Relaxed structures: Sc2Se3

In Sc2Se3, one Se atom in 21 (6-fold site) was replaced by As or Br. All runs used one cell of 35 atoms, in which the atoms and the lattice relaxed.

Sc2Se3 (R-3m), relaxed in r2SCAN+D3(BJ) (our DFT code):
{"group": "R-3m", "cell": {"a": 3.849, "c": 28.036}, "sites": [["Sc", "6c", 0, 0, 0.3965], ["Se", "3a", 0, 0, 0], ["Se", "6c", 0, 0, 0.2225]]}

Sc2Se3 (R-3m), relaxed in rVV10 (our DFT code):
{"group": "R-3m", "cell": {"a": 3.893, "c": 28.188}, "sites": [["Sc", "6c", 0, 0, 0.3971], ["Se", "3a", 0, 0, 0], ["Se", "6c", 0, 0, 0.2214]]}

Sc2Se3 (R-3m), relaxed in rev-vdW-DF2 (CP2K):
{"group": "R-3m", "cell": {"a": 3.855, "c": 28.179}, "sites": [["Sc", "6c", 0, 0, 0.3964], ["Se", "3a", 0, 0, 0], ["Se", "6c", 0, 0, 0.2219]]}

As substituting for Se (6-fold site) in Sc2Se3 (R-3m), 1 in 21, relaxed in r2SCAN+D3(BJ) (our DFT code):
{"group": "R-3", "cell": {"a": 10.201, "c": 27.66}, "sites": [["As", "3a", 0, 0, 0], ["Sc", "6c", 0, 0, 0.397], ["Sc", "18f", 0.0468, 0.234, 0.0615], ["Sc", "18f", 0.0488, 0.2386, 0.2697], ["Se", "6c", 0, 0, 0.2214], ["Se", "18f", 0.0458, 0.2383, 0.4446], ["Se", "18f", 0.0463, 0.2364, 0.6667], ["Se", "18f", 0.0477, 0.2385, 0.8886]]}

As substituting for Se (6-fold site) in Sc2Se3 (R-3m), 1 in 21, relaxed in rVV10 (our DFT code):
{"group": "R-3", "cell": {"a": 10.314, "c": 27.887}, "sites": [["As", "3a", 0, 0, 0], ["Sc", "6c", 0, 0, 0.3975], ["Sc", "18f", 0.0468, 0.813, 0.0621], ["Sc", "18f", 0.049, 0.8102, 0.2692], ["Se", "6c", 0, 0, 0.2206], ["Se", "18f", 0.0457, 0.8075, 0.4456], ["Se", "18f", 0.0463, 0.8098, 0.6667], ["Se", "18f", 0.0477, 0.8091, 0.8877]]}

As substituting for Se (6-fold site) in Sc2Se3 (R-3m), 1 in 21, relaxed in rev-vdW-DF2 (CP2K):
{"group": "R-3", "cell": {"a": 10.203, "c": 27.945}, "sites": [["As", "3a", 0, 0, 0], ["Sc", "6c", 0, 0, 0.3967], ["Sc", "18f", 0.0467, 0.2338, 0.0616], ["Sc", "18f", 0.0488, 0.2387, 0.27], ["Se", "6c", 0, 0, 0.2211], ["Se", "18f", 0.0459, 0.2383, 0.445], ["Se", "18f", 0.0466, 0.2367, 0.6667], ["Se", "18f", 0.0477, 0.2388, 0.8881]]}

Br substituting for Se (6-fold site) in Sc2Se3 (R-3m), 1 in 21, relaxed in r2SCAN+D3(BJ) (our DFT code):
{"group": "R-3", "cell": {"a": 10.192, "c": 28.094}, "sites": [["Br", "3a", 0, 0, 0], ["Sc", "6c", 0, 0, 0.3949], ["Sc", "18f", 0.0442, 0.8079, 0.2712], ["Sc", "18f", 0.05, 0.8004, 0.0657], ["Se", "6c", 0, 0, 0.2229], ["Se", "18f", 0.0476, 0.8113, 0.8895], ["Se", "18f", 0.0496, 0.8084, 0.6666], ["Se", "18f", 0.0539, 0.8166, 0.4452]]}

Br substituting for Se (6-fold site) in Sc2Se3 (R-3m), 1 in 21, relaxed in rVV10 (our DFT code):
{"group": "R-3", "cell": {"a": 10.308, "c": 28.271}, "sites": [["Br", "3a", 0, 0, 0], ["Sc", "6c", 0, 0, 0.3954], ["Sc", "18f", 0.0438, 0.2362, 0.2706], ["Sc", "18f", 0.0501, 0.2499, 0.0664], ["Se", "6c", 0, 0, 0.2219], ["Se", "18f", 0.0476, 0.2362, 0.8884], ["Se", "18f", 0.0498, 0.2414, 0.6666], ["Se", "18f", 0.0539, 0.2372, 0.4462]]}

Br substituting for Se (6-fold site) in Sc2Se3 (R-3m), 1 in 21, relaxed in rev-vdW-DF2 (CP2K):
{"group": "R-3", "cell": {"a": 10.205, "c": 28.251}, "sites": [["Br", "3a", 0, 0, 0], ["Sc", "6c", 0, 0, 0.3947], ["Sc", "18f", 0.0442, 0.2363, 0.2712], ["Sc", "18f", 0.0502, 0.2499, 0.0657], ["Se", "6c", 0, 0, 0.2223], ["Se", "18f", 0.0477, 0.2364, 0.8888], ["Se", "18f", 0.0497, 0.2413, 0.6666], ["Se", "18f", 0.0538, 0.2371, 0.4458]]}
